Relaxed structures: BaMo6Te6

One point defect at a time was put into BaMo6Te6: Mo vacancy (site 1 of 2); Te-on-Mo antisite (site 1 of 2); Te vacancy (site 1 of 2). The perfect cell has 26 atoms. Its lattice was held, and the atoms relaxed.

BaMo6Te6 (P-6), relaxed in r2SCAN:
{"group": "P-6", "cell": {"a": 9.592, "c": 4.604}, "sites": [["Ba", "1a", 0, 0, 0], ["Mo", "3j", 0.1941, 0.6991, 0], ["Mo", "3k", 0.1612, 0.5255, 0.5], ["Te", "3j", 0.4038, 0.0363, 0], ["Te", "3k", 0.0291, 0.731, 0.5]]}

BaMo6Te6 (P-6), relaxed in PBEsol:
{"group": "P-6", "cell": {"a": 9.342, "c": 4.567}, "sites": [["Ba", "1a", 0, 0, 0], ["Mo", "3j", 0.1904, 0.7004, 0], ["Mo", "3k", 0.1566, 0.5214, 0.5], ["Te", "3j", 0.4063, 0.0434, 0], ["Te", "3k", 0.0228, 0.7293, 0.5]]}

BaMo6Te6 (P-6), relaxed in r2SCAN+D3(BJ):
{"group": "P-6", "cell": {"a": 9.415, "c": 4.59}, "sites": [["Ba", "1a", 0, 0, 0], ["Mo", "3j", 0.4914, 0.1925, 0], ["Mo", "3k", 0.5233, 0.3657, 0.5], ["Te", "3j", 0.0444, 0.635, 0], ["Te", "3k", 0.293, 0.0246, 0.5]]}

A neutral Mo vacancy (site 1 of 2) in BaMo6Te6 (P-6), 26-atom cell, relaxed in r2SCAN:
25
Lattice="0 0 9.2084 9.5918 0 0 -4.7959 8.3067 0" pbc="T T T"
Ba 0.013 0.022 0
Te 5.895 0.29 0
Te 2.015 3.081 0
Te 6.453 5.005 0
Mo 1.395 5.782 0
Mo -0.934 6.668 0
Te -1.146 2.502 2.335
Mo 0.921 4.36 2.311
Mo -1.448 5.248 2.288
Te 3.219 6.066 2.285
Mo 0.538 6.971 2.326
Te -2.057 8.056 2.31
Ba 9.555 0.031 4.604
Te 5.892 0.309 4.604
Te 2.118 3.081 4.604
Mo -0.516 4.07 4.604
Te 6.413 4.965 4.604
Mo 1.506 5.819 4.604
Mo -0.967 6.696 4.604
Te -1.146 2.502 6.874
Mo 0.921 4.36 6.897
Mo -1.448 5.248 6.921
Te 3.219 6.066 6.923
Mo 0.538 6.971 6.882
Te -2.057 8.056 6.898

A neutral Mo vacancy (site 1 of 2) in BaMo6Te6 (P-6), 26-atom cell, relaxed in PBEsol:
25
Lattice="0 0 9.1336 9.3424 0 0 -4.6712 8.0907 0" pbc="T T T"
Ba 0.01 0.004 0
Te 5.757 0.344 0
Te 2.003 2.957 0
Te 6.242 4.836 0
Mo 1.425 5.645 0
Mo -0.918 6.496 0
Te -1.158 2.393 2.304
Mo 0.907 4.222 2.281
Mo -1.455 5.11 2.281
Te 3.188 5.889 2.277
Mo 0.546 6.833 2.302
Te -2.014 7.899 2.283
Ba 9.31 0.029 4.567
Te 5.748 0.36 4.567
Te 2.09 2.959 4.567
Mo -0.526 3.923 4.567
Te 6.185 4.826 4.567
Mo 1.5 5.674 4.567
Mo -0.974 6.56 4.567
Te -1.158 2.393 6.83
Mo 0.546 6.833 6.832
Mo 0.907 4.222 6.853
Mo -1.455 5.11 6.853
Te 3.188 5.889 6.856
Te -2.014 7.899 6.851

A neutral Mo vacancy (site 1 of 2) in BaMo6Te6 (P-6), 26-atom cell, relaxed in r2SCAN+D3(BJ):
25
Lattice="0 0 9.18 9.4147 0 0 -4.7073 8.1533 0" pbc="T T T"
Ba 0.011 0.028 0
Te 5.772 0.352 0
Te 2.056 3.002 0
Te 6.291 4.858 0
Mo 1.417 5.696 0
Mo -0.926 6.533 0
Te -1.144 2.412 2.321
Mo 0.917 4.266 2.291
Mo -1.454 5.14 2.289
Te 3.206 5.954 2.285
Mo 0.533 6.873 2.318
Te -2.045 7.945 2.295
Ba 9.387 0.022 4.59
Te 5.765 0.369 4.59
Te 2.129 2.999 4.59
Mo -0.512 3.967 4.59
Te 6.238 4.833 4.59
Mo 1.496 5.723 4.59
Mo -0.98 6.59 4.59
Te -1.144 2.412 6.859
Mo 0.917 4.266 6.889
Mo -1.454 5.14 6.891
Te 3.206 5.954 6.895
Mo 0.533 6.873 6.862
Te -2.045 7.945 6.885

A neutral Te-on-Mo antisite (site 1 of 2) in BaMo6Te6 (P-6), 26-atom cell, relaxed in r2SCAN:
26
Lattice="0 0 9.2084 9.5918 0 0 -4.7959 8.3067 0" pbc="T T T"
Ba 0.045 0.305 0
Te 5.889 0.274 0
Te 2.533 3.103 0
Te -0.501 4.149 0
Te 6.13 5.33 0
Mo 1.541 5.809 0
Mo -1.002 6.734 0
Te 3.193 6.097 2.29
Mo 0.509 6.919 2.308
Te -2.045 8.058 2.309
Mo 0.988 4.295 2.354
Mo -1.552 5.238 2.354
Te -1.205 2.377 2.563
Te 5.851 0.255 4.604
Te 2.149 3.051 4.604
Mo -0.518 4.05 4.604
Te 6.363 4.92 4.604
Mo 1.485 5.787 4.604
Mo -0.993 6.654 4.604
Ba 4.825 8.209 4.604
Te -1.205 2.377 6.646
Mo 0.988 4.295 6.854
Mo -1.552 5.238 6.854
Te 3.193 6.097 6.919
Mo 0.509 6.919 6.9
Te -2.045 8.058 6.899

A neutral Te-on-Mo antisite (site 1 of 2) in BaMo6Te6 (P-6), 26-atom cell, relaxed in PBEsol:
26
Lattice="0 0 9.1336 9.3424 0 0 -4.6712 8.0907 0" pbc="T T T"
Ba 0.032 0.307 0
Te 5.735 0.331 0
Te 2.536 3.012 0
Te -0.489 4.001 0
Te 5.92 5.164 0
Mo 1.543 5.674 0
Mo -1.007 6.586 0
Mo 0.993 4.149 2.329
Mo -1.552 5.091 2.329
Te 3.163 5.931 2.27
Mo 0.508 6.775 2.288
Te -2.014 7.896 2.288
Te -1.215 2.28 2.536
Te 5.705 0.305 4.567
Te 2.135 2.926 4.567
Mo -0.512 3.911 4.567
Te 6.144 4.756 4.567
Mo 1.484 5.645 4.567
Mo -1.001 6.504 4.567
Ba 4.704 7.995 4.567
Te -1.215 2.28 6.598
Mo 0.993 4.149 6.805
Mo -1.552 5.091 6.805
Mo 0.508 6.775 6.846
Te -2.014 7.896 6.845
Te 3.163 5.931 6.864

A neutral Te-on-Mo antisite (site 1 of 2) in BaMo6Te6 (P-6), 26-atom cell, relaxed in r2SCAN+D3(BJ):
26
Lattice="0 0 9.18 9.4147 0 0 -4.7073 8.1533 0" pbc="T T T"
Ba 0.024 0.285 0
Te 5.764 0.339 0
Te 2.552 3.03 0
Te -0.48 4.038 0
Te 5.976 5.165 0
Mo 1.54 5.722 0
Mo -1.008 6.618 0
Mo 0.999 4.199 2.346
Mo -1.548 5.126 2.344
Te 3.179 5.997 2.282
Mo 0.501 6.822 2.301
Te -2.039 7.946 2.297
Te -1.205 2.297 2.551
Te 5.721 0.318 4.59
Te 2.175 2.975 4.59
Mo -0.505 3.951 4.59
Te 6.196 4.781 4.59
Mo 1.48 5.7 4.59
Mo -1.005 6.544 4.59
Ba 4.747 8.058 4.59
Te -1.205 2.297 6.629
Mo 0.999 4.199 6.834
Mo -1.548 5.126 6.836
Te 3.179 5.997 6.898
Mo 0.501 6.822 6.879
Te -2.039 7.946 6.883

A neutral Te vacancy (site 1 of 2) in BaMo6Te6 (P-6), 26-atom cell, relaxed in r2SCAN:
25
Lattice="0 0 9.2084 9.5918 0 0 -4.7959 8.3067 0" pbc="T T T"
Te 5.851 0.35 0
Mo -0.488 4.193 0
Te 6.358 5.022 0
Mo 1.412 5.796 0
Mo -1.017 6.751 0
Ba 4.743 8.258 0
Te -1.088 2.477 2.257
Mo 0.959 4.381 2.307
Mo -1.503 5.297 2.289
Te 3.219 5.992 2.252
Mo 0.529 6.973 2.295
Te -2.078 8.088 2.328
Te 5.941 0.29 4.604
Te 2.109 3.049 4.604
Mo -0.495 4.095 4.604
Te 6.401 4.942 4.604
Mo 1.513 5.785 4.604
Mo -0.954 6.694 4.604
Ba 4.763 8.253 4.604
Mo 0.959 4.381 6.901
Mo -1.503 5.297 6.919
Mo 0.529 6.973 6.913
Te -2.078 8.088 6.88
Te -1.088 2.477 6.951
Te 3.219 5.992 6.957

A neutral Te vacancy (site 1 of 2) in BaMo6Te6 (P-6), 26-atom cell, relaxed in PBEsol:
25
Lattice="0 0 9.1336 9.3424 0 0 -4.6712 8.0907 0" pbc="T T T"
Te 5.723 0.386 0
Mo -0.478 4.031 0
Te 6.145 4.868 0
Mo 1.425 5.636 0
Mo -1.006 6.595 0
Ba 4.633 8.073 0
Te 3.19 5.827 2.239
Te -1.118 2.375 2.253
Mo 0.955 4.227 2.274
Mo -1.501 5.153 2.274
Mo 0.538 6.823 2.28
Te -2.028 7.925 2.301
Te 5.788 0.34 4.567
Te 2.094 2.932 4.567
Mo -0.499 3.949 4.567
Te 6.18 4.806 4.567
Mo 1.511 5.643 4.567
Mo -0.959 6.554 4.567
Ba 4.642 8.043 4.567
Te -2.028 7.925 6.833
Te -1.118 2.375 6.881
Mo 0.955 4.227 6.86
Mo -1.501 5.153 6.86
Te 3.19 5.827 6.894
Mo 0.538 6.823 6.854

A neutral Te vacancy (site 1 of 2) in BaMo6Te6 (P-6), 26-atom cell, relaxed in r2SCAN+D3(BJ):
25
Lattice="0 0 9.18 9.4147 0 0 -4.7073 8.1533 0" pbc="T T T"
Te 5.741 0.4 0
Mo -0.483 4.08 0
Te 6.195 4.884 0
Mo 1.413 5.688 0
Mo -1.016 6.636 0
Ba 4.673 8.128 0
Te 3.208 5.876 2.242
Te -1.101 2.392 2.261
Mo 0.961 4.273 2.296
Mo -1.5 5.191 2.282
Mo 0.529 6.868 2.289
Te -2.055 7.988 2.313
Te 5.824 0.348 4.59
Te 2.131 2.968 4.59
Mo -0.486 3.994 4.59
Te 6.234 4.818 4.59
Mo 1.511 5.689 4.59
Mo -0.956 6.59 4.59
Ba 4.678 8.098 4.59
Te -1.101 2.392 6.919
Mo 0.961 4.273 6.884
Mo -1.5 5.191 6.898
Te 3.208 5.876 6.938
Mo 0.529 6.868 6.891
Te -2.055 7.988 6.867
